Trigonal Mg2Ga3AlO8 from first principles

The starting structure is that of MgGa2O4 (R3m), with 1/4 of the Ga replaced by Al in one ordered arrangement.

We optimised the atoms and lattice with plane-wave r2SCAN in our DFT code, keeping the symmetry. We then ran the hybrid HSE06 (our DFT code) on the result.

Computing times, on virtual CPUs of a shared AMD EPYC server
Method | k-points | One run
r2SCAN (our DFT code) | 6×6×6 | 62 s on 1 CPU
M11-L (VASP) | 6×6×6 | not given
r2SCAN+rVV10 (our DFT code) | 6×6×6 | 1.7 min on 4 CPUs
HSE06 (our DFT code) | 3×3×3 | 51 s on 1 CPU
DD-r2SCANH (VASP) | 3×3×3 | not given
HSE06+BSE (VASP) | 5×5×5 | not given
One run is the wall time to compute the 14-atom cell from scratch, at fixed geometry with those k-points, plus any analysis of its bands, orbitals and charges, which differs between methods. One run of DD-r2SCANH (VASP) leaves out the run for its permittivity. The time of a method with +BSE in its name includes its semilocal bands and screening, but not the run whose gap it borrows.

For the thermal conductivity, force constants were fitted to randomly displaced supercells, with k-meshes of their own, for the phonons' Boltzmann equation with three-phonon, four-phonon and isotope scattering. The crystal is perfect, ordered and at its 0 K volume, and conduction and scattering by electrons are left out. With r2SCAN or PBEsol, half of about 90 measured crystals came within a fifth and nine in ten within a factor of 2, not counting the softest and most anharmonic, for which no value is given. Heat that tunnels between modes is added, by Wigner's formula. A random alloy can conduct several times less than an ordered one, and tens of times less if its masses differ widely. A learned potential lacks long-range dipole forces, and is typically 10 to 25% from DFT.

data_Mg2Ga3AlO8
_symmetry_space_group_name_H-M 'R3m'
_symmetry_Int_Tables_number 160
_cell_length_a 5.844
_cell_length_b 5.844
_cell_length_c 14.273
_cell_angle_alpha 90
_cell_angle_beta 90
_cell_angle_gamma 120
loop_
_atom_site_label
_atom_site_fract_x
_atom_site_fract_y
_atom_site_fract_z
O1 0.1789 0.3578 0.076
O2 0 0 0.2579
O3 0 0 0.7483
O4 0.0079 0.504 0.2543
Mg1 0 0 0.1213
Mg2 0 0 0.499
Al1 0 0 0.8795
Ga1 0.0074 0.5037 0.0011

Property | r2SCAN | HSE06
Band gap (eV) | 3.99 | 4.99
Formation energy (eV/atom) | −2.544 | n/a
Volume per atom (Å³) | 10.05 | n/a
Mean lattice thermal conductivity at 300 K (W/(m K)) | 16.9 | n/a

In r2SCAN the gap is direct; the valence edge is mainly O p; the conduction edge is mainly O s and Ga s. The hybrid DD-r2SCANH in the program VASP disagrees on the band gap, giving 6.61 eV. Excitons were added by the Bethe-Salpeter equation (HSE06+BSE, in VASP), on PBEsol bands moved rigidly to the gap of HSE06. The equation's k-mesh and limited bands can put its refractive index 5% off, or 10% near the absorption edge. HSE06's gap is often 1 to 3 eV too narrow in a wide-gap crystal, and about 1 eV in a thin film, which puts the excitons too low by as much, and an index up to 15% too high. In HSE06+BSE, the mean refractive index at 589 nm is 1.93.

At 0 K, r2SCAN finds no imaginary vibration at the zone centre.